Relaxed structures: Hf2Sn2TeS3Se4

In a sheet of Hf2Sn2TeS3Se4, every Hf atom was replaced by Ti or Zr. Each began in the structure of Hf2Sn2TeS3Se4, and the atoms and the in-plane lattice relaxed within its symmetry.

A sheet of Ti2Sn2TeS3Se4, relaxed in PBE (VASP):
12
Lattice="3.6255 6.6366 0 -7.2511 0 0 0 0 16.2972" pbc="T T F"
Te 0 4.439 6.417
S -5.451 1.009 6.82
S -1.8 1.009 6.82
S -3.626 4.492 6.89
Ti -3.626 0.152 8.029
Ti -3.626 6.605 8.036
Sn -1.801 3.392 8.415
Sn 1.801 3.392 8.415
Se 0 1.915 9.817
Se -3.626 2.019 9.85
Se -1.774 5.698 9.753
Se 1.774 5.698 9.753

A sheet of Zr2Sn2TeS3Se4, relaxed in PBE (VASP):
12
Lattice="3.7802 6.865 0 -7.5604 0 0 0 0 16.3758" pbc="T T F"
Te 0 4.358 6.524
S -5.682 0.9 6.689
S -1.879 0.9 6.689
S -3.78 4.482 6.981
Zr -3.78 0.13 8.021
Zr -3.78 6.831 8.015
Sn -1.882 3.673 8.586
Sn 1.882 3.673 8.586
Se 0 2.143 9.821
Se -3.78 2.227 9.837
Se -1.86 5.937 9.885
Se 1.86 5.937 9.885

A sheet of Ti2Sn2TeS3Se4, held on the lattice of Hf2Sn2TeS3Se4, relaxed in PBE (VASP):
12
Lattice="3.7547 6.8113 0 -7.5093 0 0 0 0 16.1713" pbc="T T F"
Te 0 4.425 6.3
S -5.64 0.779 6.59
S -1.87 0.779 6.59
S -3.755 4.583 6.774
Ti -3.755 0.114 7.773
Ti -3.755 6.764 7.805
Sn -1.868 3.667 8.344
Sn 1.868 3.667 8.344
Se -3.755 2.138 9.492
Se 0 2.056 9.495
Se -1.842 5.947 9.59
Se 1.842 5.947 9.59
